Relaxed structures: TbH2

Biaxial strain was applied to TbH2 in the (111) plane. Positive strain is tensile. The atoms and the rest of the lattice relaxed, so that the only stress is the imposed one.

TbH2 (Fm-3m), spin-polarized, not the ground state, relaxed in PBEsol (VASP):
{"group": "Fm-3m", "cell": {"a": 5.18}, "sites": [["H", "8c", 0.25, 0.25, 0.25], ["Tb", "4a", 0, 0, 0]]}

TbH2 (Fm-3m), -0.75% biaxial strain in the (111) plane, spin-polarized, not the ground state, relaxed in PBEsol (VASP):
{"group": "R-3m", "cell": {"a": 3.635, "c": 8.997}, "sites": [["H", "6c", 0, 0, 0.2489], ["Tb", "3a", 0, 0, 0]]}

TbH2 (Fm-3m), -1.5% biaxial strain in the (111) plane, spin-polarized, not the ground state, relaxed in PBEsol (VASP):
{"group": "R-3m", "cell": {"a": 3.608, "c": 9.025}, "sites": [["H", "6c", 0, 0, 0.2477], ["Tb", "3a", 0, 0, 0]]}

TbH2 (Fm-3m), -2.25% biaxial strain in the (111) plane, spin-polarized, not the ground state, relaxed in PBEsol (VASP):
{"group": "R-3m", "cell": {"a": 3.58, "c": 9.053}, "sites": [["H", "6c", 0, 0, 0.2465], ["Tb", "3a", 0, 0, 0]]}

TbH2 (Fm-3m), -2.25% biaxial strain in the (111) plane, other dimensions held, spin-polarized, not the ground state, relaxed in PBEsol (VASP):
{"group": "R-3m", "cell": {"a": 3.58, "c": 8.972}, "sites": [["H", "6c", 0, 0, 0.2474], ["Tb", "3a", 0, 0, 0]]}
